Relaxed structures: Pd8Zn3P2

Films of Pd8Zn3P2 were cut with (010) or (110) faces. Each has the bulk's composition, and bare surfaces. Indices refer to the conventional cell of the ordered crystal (Cmmm). The in-plane lattice was held at the bulk's, and all atoms relaxed.

Pd8Zn3P2 (Cmmm), relaxed in PBEsol (VASP):
{"group": "Cmmm", "cell": {"a": 7.569, "b": 12.745, "c": 4.027}, "sites": [["P", "4j", 0, 0.2568, 0.5], ["Pd", "4i", 0, 0.1603, 0], ["Pd", "4i", 0, 0.3775, 0], ["Pd", "8q", 0.2448, 0.1362, 0.5], ["Zn", "2c", 0, 0.5, 0.5], ["Zn", "4g", 0.2072, 0, 0]]}

The (010) surface of Pd8Zn3P2 (Cmmm), 12.7 Å film, relaxed in r2SCAN (VASP):
26
Lattice="4.0569 0 0 0 7.6671 0 0 0 25.578" pbc="T T F"
P 2.028 0 6.656
Pd 0 0 7.687
Pd 2.028 1.974 7.955
Pd 2.028 5.693 7.955
Pd 0 3.834 8.276
Zn 2.028 0 9.573
Zn 0 1.796 9.635
Zn 0 5.871 9.635
Pd 0 3.834 11.227
Pd 2.028 1.877 11.371
Pd 2.028 5.79 11.371
Pd 0 0 11.546
P 2.028 3.834 12.64
P 2.028 0 12.938
Pd 0 3.834 14.032
Pd 2.028 1.957 14.207
Pd 2.028 5.71 14.207
Pd 0 0 14.351
Zn 0 2.038 15.943
Zn 0 5.629 15.943
Zn 2.028 3.834 16.005
Pd 0 0 17.302
Pd 2.028 1.859 17.623
Pd 2.028 5.808 17.623
Pd 0 3.834 17.891
P 2.028 3.834 18.922

The (010) surface of Pd8Zn3P2 (Cmmm), 12.7 Å film, relaxed in PBEsol (VASP):
26
Lattice="4.0267 0 0 0 7.5706 0 0 0 25.578" pbc="T T F"
P 2.013 0 6.667
Pd 0 0 7.706
Pd 2.013 1.964 7.965
Pd 2.013 5.606 7.965
Pd 0 3.785 8.283
Zn 2.013 0 9.58
Zn 0 1.77 9.647
Zn 0 5.801 9.647
Pd 0 3.785 11.242
Pd 2.013 1.856 11.376
Pd 2.013 5.714 11.376
Pd 0 0 11.558
P 2.013 3.785 12.653
P 2.013 0 12.925
Pd 0 3.785 14.02
Pd 2.013 1.929 14.202
Pd 2.013 5.642 14.202
Pd 0 0 14.336
Zn 0 2.015 15.931
Zn 0 5.555 15.931
Zn 2.013 3.785 15.998
Pd 0 0 17.295
Pd 2.013 1.821 17.613
Pd 2.013 5.749 17.613
Pd 0 3.785 17.872
P 2.013 3.785 18.911

The (110) surface of Pd8Zn3P2 (Cmmm), 13.0 Å film, relaxed in r2SCAN (VASP):
26
Lattice="4.0569 0 0 0 7.4507 0 0 0 24.6065" pbc="T T F"
Pd 2.028 5.154 6.657
Pd 0 1.846 6.849
Zn 0 6.674 7.133
P 2.028 2.887 7.319
Pd 2.028 0.482 8.145
Pd 0 4.179 8.24
Zn 2.028 5.464 9.138
Pd 2.028 2.924 9.701
Pd 0 6.842 9.856
P 2.028 0.724 10.568
Zn 0 4.344 10.946
Pd 0 1.798 11.251
Pd 2.028 6.026 11.635
Pd 2.028 1.097 12.971
Pd 0 5.326 13.356
Zn 0 2.78 13.66
P 2.028 6.4 14.038
Pd 0 0.282 14.75
Pd 2.028 4.2 14.906
Zn 2.028 1.66 15.469
Pd 0 2.945 16.367
Pd 2.028 6.641 16.461
P 2.028 4.237 17.287
Zn 0 0.449 17.474
Pd 0 5.278 17.757
Pd 2.028 1.969 17.95

The (110) surface of Pd8Zn3P2 (Cmmm), 13.0 Å film, relaxed in PBEsol (VASP):
26
Lattice="4.0267 0 0 0 7.4121 0 0 0 24.6065" pbc="T T F"
Pd 2.013 5.104 6.698
Pd 0 1.804 6.906
Zn 0 6.614 7.163
P 2.013 2.856 7.358
Pd 2.013 0.458 8.181
Pd 0 4.124 8.262
Zn 2.013 5.411 9.168
Pd 2.013 2.887 9.722
Pd 0 6.795 9.879
P 2.013 0.694 10.574
Zn 0 4.307 10.963
Pd 0 1.771 11.25
Pd 2.013 5.989 11.651
Pd 2.013 1.097 12.956
Pd 0 5.316 13.357
Zn 0 2.78 13.643
P 2.013 6.393 14.033
Pd 0 0.292 14.728
Pd 2.013 4.2 14.884
Zn 2.013 1.676 15.439
Pd 0 2.963 16.345
Pd 2.013 6.628 16.425
P 2.013 4.231 17.249
Zn 0 0.473 17.443
Pd 0 5.282 17.701
Pd 2.013 1.982 17.909
